Relaxed structures: NpAl3

A uniaxial stress strained NpAl3 along [110]. Positive strain is tensile. The atoms and the rest of the lattice relaxed, so that the only stress is the imposed one.

NpAl3 (Pm-3m), spin-polarized, not the ground state, relaxed in SCAN+rVV10 (VASP):
{"group": "Pm-3m", "cell": {"a": 4.205}, "sites": [["Al", "3c", 0, 0.5, 0.5], ["Np", "1a", 0, 0, 0]]}

NpAl3 (Pm-3m), +1.5% uniaxial strain along [110], spin-polarized, not the ground state, relaxed in PBEsol (our DFT code):
{"group": "Cmmm", "cell": {"a": 5.956, "b": 6.046, "c": 4.186}, "sites": [["Al", "2b", 0, 0.5, 0], ["Al", "4f", 0.25, 0.25, 0.5], ["Np", "2a", 0, 0, 0]]}

NpAl3 (Pm-3m), +1.5% uniaxial strain along [110], spin-polarized, not the ground state, relaxed in r2SCAN (VASP):
{"group": "Cmmm", "cell": {"a": 5.987, "b": 6.087, "c": 4.227}, "sites": [["Al", "2b", 0, 0.5, 0], ["Al", "4f", 0.25, 0.25, 0.5], ["Np", "2a", 0, 0, 0]]}

NpAl3 (Pm-3m), +1.5% uniaxial strain along [110], spin-polarized, not the ground state, relaxed in SCAN+rVV10 (VASP):
{"group": "Cmmm", "cell": {"a": 5.933, "b": 6.036, "c": 4.191}, "sites": [["Al", "2b", 0, 0.5, 0], ["Al", "4f", 0.25, 0.25, 0.5], ["Np", "2a", 0, 0, 0]]}

NpAl3 (Pm-3m), +3% uniaxial strain along [110], spin-polarized, not the ground state, relaxed in PBEsol (our DFT code):
{"group": "Cmmm", "cell": {"a": 5.954, "b": 6.136, "c": 4.157}, "sites": [["Al", "2b", 0, 0.5, 0], ["Al", "4f", 0.25, 0.25, 0.5], ["Np", "2a", 0, 0, 0]]}

NpAl3 (Pm-3m), +3% uniaxial strain along [110], spin-polarized, not the ground state, relaxed in r2SCAN (VASP):
{"group": "Cmmm", "cell": {"a": 6.053, "b": 6.177, "c": 4.201}, "sites": [["Al", "2b", 0, 0.5, 0], ["Al", "4f", 0.25, 0.25, 0.5], ["Np", "2a", 0, 0, 0]]}

NpAl3 (Pm-3m), +3% uniaxial strain along [110], spin-polarized, not the ground state, relaxed in SCAN+rVV10 (VASP):
{"group": "Cmmm", "cell": {"a": 5.92, "b": 6.125, "c": 4.175}, "sites": [["Al", "2b", 0, 0.5, 0], ["Al", "4f", 0.25, 0.25, 0.5], ["Np", "2a", 0, 0, 0]]}

NpAl3 (Pm-3m), +3% uniaxial strain along [110], spin-polarized, not the ground state, relaxed in HSE06 (our DFT code):
{"group": "Cmmm", "cell": {"a": 6.079, "b": 6.184, "c": 4.247}, "sites": [["Al", "2b", 0, 0.5, 0], ["Al", "4f", 0.25, 0.25, 0.5], ["Np", "2a", 0, 0, 0]]}

NpAl3 (Pm-3m), +4.5% uniaxial strain along [110], spin-polarized, not the ground state, relaxed in PBEsol (our DFT code):
{"group": "Cmmm", "cell": {"a": 5.952, "b": 6.225, "c": 4.128}, "sites": [["Al", "2b", 0, 0.5, 0], ["Al", "4f", 0.25, 0.25, 0.5], ["Np", "2a", 0, 0, 0]]}

NpAl3 (Pm-3m), +4.5% uniaxial strain along [110], spin-polarized, not the ground state, relaxed in LDA (VASP):
{"group": "Cmmm", "cell": {"a": 5.895, "b": 6.169, "c": 4.096}, "sites": [["Al", "2b", 0, 0.5, 0], ["Al", "4f", 0.25, 0.25, 0.5], ["Np", "2a", 0, 0, 0]]}

NpAl3 (Pm-3m), +4.5% uniaxial strain along [110], spin-polarized, not the ground state, relaxed in r2SCAN (VASP):
{"group": "Cmmm", "cell": {"a": 6.038, "b": 6.267, "c": 4.187}, "sites": [["Al", "2b", 0, 0.5, 0], ["Al", "4f", 0.25, 0.25, 0.5], ["Np", "2a", 0, 0, 0]]}

NpAl3 (Pm-3m), +4.5% uniaxial strain along [110], spin-polarized, not the ground state, relaxed in SCAN+rVV10 (VASP):
{"group": "Cmmm", "cell": {"a": 5.909, "b": 6.214, "c": 4.158}, "sites": [["Al", "2b", 0, 0.5, 0], ["Al", "4f", 0.25, 0.25, 0.5], ["Np", "2a", 0, 0, 0]]}

NpAl3 (Pm-3m), +4.5% uniaxial strain along [110], spin-polarized, not the ground state, relaxed in HSE06 (our DFT code):
{"group": "Cmmm", "cell": {"a": 6.066, "b": 6.274, "c": 4.233}, "sites": [["Al", "2b", 0, 0.5, 0], ["Al", "4f", 0.25, 0.25, 0.5], ["Np", "2a", 0, 0, 0]]}

NpAl3 (Pm-3m), +4.5% uniaxial strain along [110], other dimensions held, spin-polarized, not the ground state, relaxed in PBEsol (our DFT code):
{"group": "Cmmm", "cell": {"a": 5.957, "b": 6.225, "c": 4.212}, "sites": [["Al", "2b", 0, 0.5, 0], ["Al", "4f", 0.25, 0.25, 0.5], ["Np", "2a", 0, 0, 0]]}

NpAl3 (Pm-3m), +4.5% uniaxial strain along [110], other dimensions held, spin-polarized, not the ground state, relaxed in r2SCAN (VASP):
{"group": "Cmmm", "cell": {"a": 5.997, "b": 6.267, "c": 4.241}, "sites": [["Al", "2b", 0, 0.5, 0], ["Al", "4f", 0.25, 0.25, 0.5], ["Np", "2a", 0, 0, 0]]}

NpAl3 (Pm-3m), +4.5% uniaxial strain along [110], other dimensions held, spin-polarized, not the ground state, relaxed in SCAN+rVV10 (VASP):
{"group": "Cmmm", "cell": {"a": 5.947, "b": 6.214, "c": 4.205}, "sites": [["Al", "2b", 0, 0.5, 0], ["Al", "4f", 0.25, 0.25, 0.5], ["Np", "2a", 0, 0, 0]]}

NpAl3 (Pm-3m), +4.5% uniaxial strain along [110], other dimensions held, spin-polarized, not the ground state, relaxed in HSE06 (our DFT code):
{"group": "Cmmm", "cell": {"a": 6.004, "b": 6.274, "c": 4.245}, "sites": [["Al", "2b", 0, 0.5, 0], ["Al", "4f", 0.25, 0.25, 0.5], ["Np", "2a", 0, 0, 0]]}
